Relaxed structures: InBi

The amount of Si in InBi was varied, by putting it in place of one Bi atom in cells of 32, 16 and 8 atoms. In each cell the atoms and the lattice relaxed.

InBi (P4/nmm), relaxed in TM (VASP):
{"group": "P4/nmm", "origin": 2, "cell": {"a": 4.901, "c": 4.799}, "sites": [["Bi", "2c", 0.25, 0.25, 0.5938], ["In", "2a", 0.25, 0.75, 0]]}

Si substituting for Bi in InBi (P4/nmm), 6.25% Si, relaxed in PBEsol (our DFT code):
{"group": "I4mm", "cell": {"a": 9.681, "c": 19.671}, "sites": [["Bi", "2a", 0, 0, 0.3503], ["Bi", "2a", 0, 0, 0.5964], ["Bi", "2a", 0, 0, 0.8464], ["Bi", "4b", 0, 0.5, 0.0983], ["Bi", "4b", 0, 0.5, 0.3486], ["Bi", "8c", 0.2453, 0.2453, 0.1495], ["Bi", "8c", 0.2462, 0.2462, 0.9023], ["In", "8d", 0, 0.2355, 0.0072], ["In", "8d", 0, 0.2476, 0.2501], ["In", "8d", 0, 0.2507, 0.747], ["In", "8d", 0, 0.2527, 0.4985], ["Si", "2a", 0, 0, 0.0947]]}

Si substituting for Bi in InBi (P4/nmm), 6.25% Si, relaxed in r2SCAN (our DFT code) (doubtful: it relaxed to a cell whose proportions differ from the given one's by over 8%):
{"group": "I4mm", "cell": {"a": 9.661, "c": 21.248}, "sites": [["Bi", "2a", 0, 0, 0.3416], ["Bi", "2a", 0, 0, 0.5874], ["Bi", "2a", 0, 0, 0.8386], ["Bi", "4b", 0, 0.5, 0.0891], ["Bi", "4b", 0, 0.5, 0.3397], ["Bi", "8c", 0.2467, 0.2467, 0.1594], ["Bi", "8c", 0.2471, 0.2471, 0.9111], ["In", "8d", 0, 0.2374, 0.006], ["In", "8d", 0, 0.2485, 0.2504], ["In", "8d", 0, 0.2497, 0.748], ["In", "8d", 0, 0.2523, 0.4984], ["Si", "2a", 0, 0, 0.0813]]}

Si substituting for Bi in InBi (P4/nmm), 6.25% Si, relaxed in HSE06 (our DFT code):
{"group": "I4mm", "cell": {"a": 9.703, "c": 20.452}, "sites": [["Bi", "2a", 0, 0, 0.3448], ["Bi", "2a", 0, 0, 0.5908], ["Bi", "2a", 0, 0, 0.842], ["Bi", "4b", 0, 0.5, 0.0932], ["Bi", "4b", 0, 0.5, 0.3433], ["Bi", "8c", 0.2465, 0.2465, 0.155], ["Bi", "8c", 0.2465, 0.2465, 0.9074], ["In", "8d", 0, 0.2361, 0.007], ["In", "8d", 0, 0.2482, 0.2499], ["In", "8d", 0, 0.25, 0.7475], ["In", "8d", 0, 0.253, 0.4983], ["Si", "2a", 0, 0, 0.0887]]}

Si substituting for Bi in InBi (P4/nmm), 6.25% Si, relaxed in LDA (CP2K):
{"group": "I4mm", "cell": {"a": 9.573, "c": 19.901}, "sites": [["Bi", "2a", 0, 0, 0.3471], ["Bi", "2a", 0, 0, 0.5926], ["Bi", "2a", 0, 0, 0.8429], ["Bi", "4b", 0, 0.5, 0.0947], ["Bi", "4b", 0, 0.5, 0.345], ["Bi", "8c", 0.2454, 0.2454, 0.1529], ["Bi", "8c", 0.246, 0.246, 0.9058], ["In", "8d", 0, 0.2354, 0.0073], ["In", "8d", 0, 0.2478, 0.2503], ["In", "8d", 0, 0.2505, 0.7469], ["In", "8d", 0, 0.2529, 0.4982], ["Si", "2a", 0, 0, 0.0922]]}

Si substituting for Bi in InBi (P4/nmm), 12.5% Si, relaxed in PBEsol (our DFT code):
{"group": "I4mm", "cell": {"a": 9.692, "c": 9.584}, "sites": [["Bi", "2a", 0, 0, 0.551], ["Bi", "4b", 0, 0.5, 0.0478], ["Bi", "8c", 0.2452, 0.2452, 0.4559], ["In", "8d", 0, 0.2347, 0.2338], ["In", "8d", 0, 0.2507, 0.7604], ["Si", "2a", 0, 0, 0.0529]]}

Si substituting for Bi in InBi (P4/nmm), 12.5% Si, relaxed in r2SCAN (our DFT code) (doubtful: it relaxed to a cell whose proportions differ from the given one's by over 8%):
{"group": "I4mm", "cell": {"a": 9.583, "c": 10.683}, "sites": [["Bi", "2a", 0, 0, 0.5733], ["Bi", "4b", 0, 0.5, 0.0715], ["Bi", "8c", 0.249, 0.249, 0.4294], ["In", "8d", 0, 0.238, 0.24], ["In", "8d", 0, 0.2513, 0.7541], ["Si", "2a", 0, 0, 0.0896]]}

Si substituting for Bi in InBi (P4/nmm), 12.5% Si, relaxed in HSE06 (our DFT code):
{"group": "I4mm", "cell": {"a": 9.717, "c": 9.937}, "sites": [["Bi", "2a", 0, 0, 0.5621], ["Bi", "4b", 0, 0.5, 0.0576], ["Bi", "8c", 0.2444, 0.2444, 0.445], ["In", "8d", 0, 0.2349, 0.234], ["In", "8d", 0, 0.2515, 0.7605], ["Si", "2a", 0, 0, 0.0648]]}

Si substituting for Bi in InBi (P4/nmm), 12.5% Si, relaxed in LDA (CP2K):
{"group": "I4mm", "cell": {"a": 9.617, "c": 9.617}, "sites": [["Bi", "2a", 0, 0, 0.5587], ["Bi", "4b", 0, 0.5, 0.0547], ["Bi", "8c", 0.2453, 0.2453, 0.4494], ["In", "8d", 0, 0.2343, 0.2339], ["In", "8d", 0, 0.2513, 0.7604], ["Si", "2a", 0, 0, 0.0573]]}

Si substituting for Bi in InBi (P4/nmm), 25% Si, relaxed in PBEsol (our DFT code):
8
Lattice="5.0483 0 5.129 0.1611 4.6083 4.9711 0.1611 -4.6083 4.9711" pbc="T T T"
Bi 0.365 -1.999 2.977
Bi 0.365 1.972 2.977
Bi 2.64 -0.014 7.091
In 0.366 -0.014 9.757
In 2.839 -2.314 9.967
In 2.839 2.287 9.967
In 5.051 -0.014 10.631
Si 2.472 -0.014 11.625

Si substituting for Bi in InBi (P4/nmm), 25% Si, relaxed in TM (VASP):
8
Lattice="4.9089 0 4.7349 0.0581 4.7405 4.6861 0.0581 -4.7405 4.6861" pbc="T T T"
Bi 0.192 -2.201 2.691
Bi 0.192 2.173 2.691
Bi 2.537 -0.014 6.641
In 0.19 -0.014 9.247
In 2.598 -2.3 9.401
In 2.598 2.272 9.401
In 4.825 -0.014 9.729
Si 2.357 -0.014 11.162

Si substituting for Bi in InBi (P4/nmm), 25% Si, relaxed in HSE06 (our DFT code):
8
Lattice="5.4142 0 5.84 0.4474 4.5501 5.3899 0.4474 -4.5501 5.3899" pbc="T T T"
Bi 0.711 -1.677 3.474
Bi 0.711 1.65 3.474
Bi 2.895 -0.013 7.751
In 0.914 -0.013 10.519
In 3.427 -2.386 10.866
In 3.427 2.359 10.866
In 5.744 -0.013 12.064
Si 3.067 -0.013 12.299

Si substituting for Bi in InBi (P4/nmm), 25% Si, relaxed in LDA (CP2K):
8
Lattice="5.0796 0 5.4647 0.2668 4.4993 5.1934 0.2668 -4.4993 5.1934" pbc="T T T"
Bi 0.523 -1.788 3.252
Bi 0.523 1.761 3.252
Bi 2.677 -0.013 7.474
In 3.023 -2.351 10.443
In 3.023 2.325 10.443
In 5.215 -0.013 11.346
Si 2.587 -0.013 11.893
In 5.594 -0.013 15.582
